Mg2FeBr6 (Fm-3m)

This crystal was built from Mg2FeH6 (Fm-3m) by replacing H by Br.

How was it computed?
We optimised the atoms and lattice with plane-wave r2SCAN in VASP, keeping the symmetry. We then ran the hybrid HSE06 (VASP) on the result. For comparison we relaxed it with PBEsol (Quantum ESPRESSO) and the machine-learned potential SevenNet-0.

Computing times, on virtual CPUs of a shared Intel Xeon server
Method | k-points | One run
r2SCAN (VASP) | 7×7×7 | not given
r2SCAN (GPAW) | 7×7×7 | 5 min on 8 CPUs
PBEsol (Quantum ESPRESSO) | 7×7×7 | not given
HSE06 (VASP) | 4×4×4 | not given
SevenNet-0 | n/a | under 1 s on 1 CPU
One run is the wall time to compute the 9-atom cell from scratch, at fixed geometry with those k-points, plus any analysis of its bands, orbitals and charges, which differs between methods.

A machine-learned potential finds that this structure, once disturbed, distorts and gains at least 507 meV per atom. r2SCAN tends to overstate a metal's moments. The formation energy's elemental references include the Br2 molecule. The density of states is a broadened average over interpolated bands, and can be 20% or more from the value at the Fermi level itself. The spins were started parallel, and another order may lie lower.

Where are the atoms?
The crystal is cubic, Fm-3m (No. 225), with a = 9.902 Å. Its sites are Br 24e (0, 0, 0.251); Mg 8c (1/4, 1/4, 1/4); Fe 4a (0, 0, 0).

What does the calculation predict?
Formation energy (eV/atom): r2SCAN gives −0.748, SevenNet-0 gives −0.732
Spin moment per atom (μB): r2SCAN gives 0.47, HSE06 gives 0.55, PBEsol gives 0.06
Volume per atom (Å³): r2SCAN gives 26.97, SevenNet-0 gives 24.84
Density of states at E_F (states/eV per atom): r2SCAN gives 0.46, PBEsol gives 0.50

It has no band gap in r2SCAN, and the states at the Fermi level are mainly Fe d. Local-orbital LDA in the program SIESTA disagrees on the density of states at E_F, giving 0.82 states/eV per atom. WC in the program GPAW disagrees on the density of states at E_F, giving 0.70 states/eV per atom.

What is known of its stability?
At 0 K, SevenNet-0 finds it unstable, with imaginary vibration at the zone centre (down to 145i cm⁻¹).